Relaxed structures: FePtNi4

Shear strain was applied to FePtNi4 between [001] and [010]. The strain is the decrease of the right angle between them, in hundredths of a radian. Indices refer to the conventional cell of the ordered crystal (C2/m). Only the atoms relaxed in the strained cells.

FePtNi4 (C2/m), +1.8% shear strain between [001] and [010], spin-polarized, relaxed in PBEsol (VASP):
{"group": "P-1", "cell": {"a": 3.561, "b": 4.348, "c": 5.086, "alpha": 106.5, "beta": 91.03, "gamma": 113.84}, "sites": [["Fe", "1a", 0, 0, 0], ["Ni", "2i", 0.3288, 0.6591, 0.1592], ["Ni", "2i", 0.3363, 0.671, 0.6775], ["Pt", "1b", 0, 0, 0.5]]}

FePtNi4 (C2/m), +3.6% shear strain between [001] and [010], spin-polarized, relaxed in PBEsol (VASP):
{"group": "P-1", "cell": {"a": 3.562, "b": 4.339, "c": 5.086, "alpha": 106.1, "beta": 92.06, "gamma": 113.57}, "sites": [["Fe", "1a", 0, 0, 0], ["Ni", "2i", 0.328, 0.6591, 0.1592], ["Ni", "2i", 0.337, 0.6708, 0.6775], ["Pt", "1b", 0, 0, 0.5]]}

FePtNi4 (C2/m), +5.4% shear strain between [001] and [010], spin-polarized, relaxed in PBEsol (VASP):
{"group": "P-1", "cell": {"a": 3.562, "b": 4.33, "c": 5.087, "alpha": 105.7, "beta": 93.09, "gamma": 113.3}, "sites": [["Fe", "1a", 0, 0, 0], ["Ni", "2i", 0.3273, 0.6593, 0.1592], ["Ni", "2i", 0.3376, 0.6705, 0.6775], ["Pt", "1b", 0, 0, 0.5]]}
